BeCdZn2O4 (R3m)

This crystal was modelled from MgCdZn2Te4 (R3m; itself made from ZnTe by substitution) by replacing Mg by Be, then replacing Te by O.

How was it computed?
Our DFT code relaxed the cell in r2SCAN, with our DFT code's soft PAW datasets, plane waves to 500 eV, Gaussian smearing of 0.02 eV. That geometry also served for the hybrid HSE06 (VASP). A copy was also relaxed with PBEsol (our DFT code).

Computing times, on virtual CPUs of a shared AMD EPYC server
Method | k-points | One run
r2SCAN (our DFT code) | 9×9×9 | 75 s on 1 CPU
PBEsol (our DFT code) | 9×9×9 | 45 s on 1 CPU
r2SCAN+D3(BJ)-ATM (our DFT code) | 9×9×9 | 46 s on 1 CPU
MGGAC (VASP) | 9×9×9 | not given
revM06 (VASP) | 5×5×5 | not given
HSE06 (VASP) | 5×5×5 | not given
One run is the wall time to compute the 8-atom cell from scratch, at fixed geometry with those k-points, plus any analysis of its bands, orbitals and charges, which differs between methods.

A machine-learned potential finds that this structure, once disturbed, distorts and gains at least 66 meV per atom.

What does the calculation predict?
Band gap (eV): r2SCAN gives 0.88, HSE06 gives 1.91, PBEsol gives 0.44
Formation energy (eV/atom): r2SCAN gives −1.669, PBEsol gives −1.520
Volume per atom (Å³): r2SCAN gives 11.46, PBEsol gives 11.39
Harmonic-mean electron mass (m_e): r2SCAN gives 0.249, PBEsol gives 0.169

In r2SCAN the gap is direct; the valence edge is mainly O p; the conduction edge is mainly Cd s, Zn s and O s. revM06 typically makes a semiconductor's gap 1.3 eV too wide. The hybrid revM06 in the program VASP disagrees on the band gap, giving 3.80 eV.

What is known of its stability?
At 0 K, r2SCAN finds no imaginary vibration at the zone centre, though PBEsol finds it unstable against strain.

Where are the atoms?
data_BeCdZn2O4
_symmetry_space_group_name_H-M 'R3m'
_symmetry_Int_Tables_number 160
_cell_length_a 3.135
_cell_length_b 3.135
_cell_length_c 32.315
_cell_angle_alpha 90
_cell_angle_beta 90
_cell_angle_gamma 120
loop_
_atom_site_label
_atom_site_fract_x
_atom_site_fract_y
_atom_site_fract_z
Be1 0 0 0.8721
Zn1 0 0 0.1334
Zn2 0 0 0.6147
Cd1 0 0 0.3721
O1 0 0 0.0744
O2 0 0 0.8236
O3 0 0 0.5546
O4 0 0 0.3053